Relaxed structures: MnNi2Si

One point defect at a time was put into MnNi2Si: Si vacancy; Mn-on-Si antisite; Mn vacancy. The perfect cell has 32 atoms. Its lattice was held, and the atoms relaxed.

A neutral Mn-on-Si antisite in MnNi2Si (Fm-3m), 32-atom cell, spin-polarized, relaxed in PBEsol (VASP):
{"group": "Fm-3m", "cell": {"a": 11.242}, "sites": [["Mn", "4b", 0, 0, 0.5], ["Mn", "8c", 0.25, 0.25, 0.25], ["Mn", "24e", 0, 0, 0.2515], ["Ni", "32f", 0.1244, 0.1244, 0.1244], ["Ni", "32f", 0.1275, 0.1275, 0.3725], ["Si", "4a", 0, 0, 0], ["Si", "24d", 0, 0.25, 0.25]]}

A neutral Mn vacancy in MnNi2Si (Fm-3m), 32-atom cell, spin-polarized, relaxed in PBEsol (VASP):
{"group": "Fm-3m", "cell": {"a": 11.242}, "sites": [["Mn", "4b", 0, 0, 0.5], ["Mn", "24d", 0, 0.25, 0.25], ["Ni", "32f", 0.1197, 0.1197, 0.1197], ["Ni", "32f", 0.1262, 0.1262, 0.3738], ["Si", "8c", 0.25, 0.25, 0.25], ["Si", "24e", 0, 0, 0.2511]]}
